Relaxed structures: MgSe

Films of MgSe with (001) faces were cut to different thicknesses. Each has the bulk's composition, and bare surfaces. The in-plane lattice was held at the bulk's, and all atoms relaxed.

The (001) surface of MgSe (Fm-3m), 5.4 Å film, relaxed in r2SCAN (VASP):
4
Lattice="3.8634 0 0 0 3.8634 0 0 0 15.7241" pbc="T T F"
Se 0 0 6.356
Mg 1.932 1.932 6.738
Mg 0 0 8.986
Se 1.932 1.932 9.368

The (001) surface of MgSe (Fm-3m), 5.4 Å film, relaxed in PBEsol (GPAW):
4
Lattice="3.8522 0 0 0 3.8522 0 0 0 15.7241" pbc="T T F"
Se 0 0 6.342
Mg 1.926 1.926 6.751
Mg 0 0 8.973
Se 1.926 1.926 9.382

The (001) surface of MgSe (Fm-3m), 5.4 Å film, relaxed in LDA (VASP):
4
Lattice="3.8163 0 0 0 3.8163 0 0 0 15.7241" pbc="T T F"
Se 0 0 6.364
Mg 1.908 1.908 6.749
Mg 0 0 8.975
Se 1.908 1.908 9.36

The (001) surface of MgSe (Fm-3m), 8.2 Å film, relaxed in r2SCAN (VASP):
6
Lattice="3.8634 0 0 0 3.8634 0 0 0 18.4482" pbc="T T F"
Se 0 0 6.416
Mg 1.932 1.932 6.612
Mg 0 0 9.224
Se 1.932 1.932 9.224
Mg 1.932 1.932 11.836
Se 0 0 12.032

The (001) surface of MgSe (Fm-3m), 8.2 Å film, relaxed in PBEsol (GPAW):
6
Lattice="3.8522 0 0 0 3.8522 0 0 0 18.4482" pbc="T T F"
Se 0 0 6.423
Mg 1.926 1.926 6.615
Mg 0 0 9.224
Se 1.926 1.926 9.224
Mg 1.926 1.926 11.833
Se 0 0 12.025

The (001) surface of MgSe (Fm-3m), 8.2 Å film, relaxed in LDA (VASP):
6
Lattice="3.8163 0 0 0 3.8163 0 0 0 18.4482" pbc="T T F"
Se 0 0 6.454
Mg 1.908 1.908 6.635
Mg 0 0 9.224
Se 1.908 1.908 9.224
Mg 1.908 1.908 11.813
Se 0 0 11.994

The (001) surface of MgSe (Fm-3m), 10.9 Å film, relaxed in r2SCAN (VASP):
8
Lattice="3.8634 0 0 0 3.8634 0 0 0 21.1722" pbc="T T F"
Se 0 0 6.385
Mg 1.932 1.932 6.653
Mg 0 0 9.112
Se 1.932 1.932 9.268
Se 0 0 11.905
Mg 1.932 1.932 12.06
Mg 0 0 14.519
Se 1.932 1.932 14.787

The (001) surface of MgSe (Fm-3m), 10.9 Å film, relaxed in PBEsol (GPAW):
8
Lattice="3.8522 0 0 0 3.8522 0 0 0 21.1722" pbc="T T F"
Se 0 0 6.384
Mg 1.926 1.926 6.668
Mg 0 0 9.102
Se 1.926 1.926 9.284
Se 0 0 11.888
Mg 1.926 1.926 12.07
Mg 0 0 14.504
Se 1.926 1.926 14.788

The (001) surface of MgSe (Fm-3m), 10.9 Å film, relaxed in LDA (VASP):
8
Lattice="3.8163 0 0 0 3.8163 0 0 0 21.1722" pbc="T T F"
Se 0 0 6.433
Mg 1.908 1.908 6.697
Mg 0 0 9.127
Se 1.908 1.908 9.294
Se 0 0 11.879
Mg 1.908 1.908 12.045
Mg 0 0 14.475
Se 1.908 1.908 14.74

The (001) surface of MgSe (Fm-3m), 13.6 Å film, relaxed in r2SCAN (VASP):
10
Lattice="3.8634 0 0 0 3.8634 0 0 0 23.8963" pbc="T T F"
Se 0 0 6.39
Mg 1.932 1.932 6.629
Mg 0 0 9.146
Se 1.932 1.932 9.242
Se 0 0 11.948
Mg 1.932 1.932 11.948
Se 1.932 1.932 14.655
Mg 0 0 14.751
Mg 1.932 1.932 17.267
Se 0 0 17.506

The (001) surface of MgSe (Fm-3m), 13.6 Å film, relaxed in PBEsol (GPAW):
10
Lattice="3.8522 0 0 0 3.8522 0 0 0 23.8963" pbc="T T F"
Se 0 0 6.398
Mg 1.926 1.926 6.642
Mg 0 0 9.148
Se 1.926 1.926 9.254
Se 0 0 11.948
Mg 1.926 1.926 11.948
Se 1.926 1.926 14.643
Mg 0 0 14.749
Mg 1.926 1.926 17.255
Se 0 0 17.498

The (001) surface of MgSe (Fm-3m), 13.6 Å film, relaxed in LDA (VASP):
10
Lattice="3.8163 0 0 0 3.8163 0 0 0 23.8963" pbc="T T F"
Se 0 0 6.458
Mg 1.908 1.908 6.687
Mg 0 0 9.181
Se 1.908 1.908 9.279
Se 0 0 11.948
Mg 1.908 1.908 11.948
Se 1.908 1.908 14.618
Mg 0 0 14.715
Mg 1.908 1.908 17.21
Se 0 0 17.438
